Trigonal Mo2TeSe from first principles

This crystal was derived from Bi2TeSe (P3m1; itself made from BiTe by substitution) by replacing Bi by Mo.

PBE+D3(BJ): plane-wave DFT (VASP), gave the structure

Computing times, on virtual CPUs of a shared server
Method | k-points | One run
PBE+D3(BJ) (VASP) | 8×8×2 | 4.7 min on 4 CPUs
One run is the wall time to compute the 12-atom cell from scratch, at fixed geometry with those k-points, plus any analysis of its bands, orbitals and charges, which differs between methods.

The cell's proportions changed by 47% as it relaxed. A machine-learned potential finds that this structure, once disturbed, distorts and gains at least 46 meV per atom. The density of states is a broadened average over interpolated bands, and can be 20% or more from the value at the Fermi level itself.

The crystal is trigonal, P3m1 (No. 156), with a = 3.213 Å, c = 25.195 Å. Its sites are Se 1b (1/3, 2/3, 0.0667), 1a (0, 0, 0.3719), 1b (1/3, 2/3, 0.7804); Te 1c (2/3, 1/3, 0.9353), 1a (0, 0, 0.6269), 1c (2/3, 1/3, 0.2192); Mo 1c (2/3, 1/3, 0.7071), 1b (1/3, 2/3, 0.3040), 1a (0, 0, 0.1326), 1a (0, 0, 0.8590), 1b (1/3, 2/3, 0.5310), 1c (2/3, 1/3, 0.4659).

Method | Formation energy (eV/atom) | Volume per atom (Å³) | Density of states within 0.4 eV of E_F (states/eV per atom)
PBE+D3(BJ) | 0.078 | 18.77 | 0.66

It has no band gap in PBE+D3(BJ), and the states at the Fermi level are mainly Mo d.

In PBE+D3(BJ) it is unstable against its elements.